Relaxed structures: FeCo2

In FeCo2, every Fe atom was replaced by Cu or Ru. Each began in the structure of FeCo2, and the atoms and the lattice relaxed within its symmetry.

FeCo2 (P-3m1), spin-polarized, relaxed in PBEsol (VASP):
{"group": "P-3m1", "cell": {"a": 2.466, "c": 6.072}, "sites": [["Co", "2d", "1/3", "2/3", 0.3375], ["Fe", "1a", 0, 0, 0]]}

RuCo2 (P-3m1), spin-polarized, not the ground state, relaxed in PBEsol (VASP):
{"group": "P-3m1", "cell": {"a": 2.554, "c": 6.105}, "sites": [["Co", "2d", "1/3", "2/3", 0.3419], ["Ru", "1a", 0, 0, 0]]}

RuCo2 (P-3m1), held on the lattice of FeCo2, spin-polarized, relaxed in PBEsol (VASP):
{"group": "P-3m1", "cell": {"a": 2.465, "c": 6.072}, "sites": [["Co", "2d", "1/3", "2/3", 0.3419], ["Ru", "1a", 0, 0, 0]]}
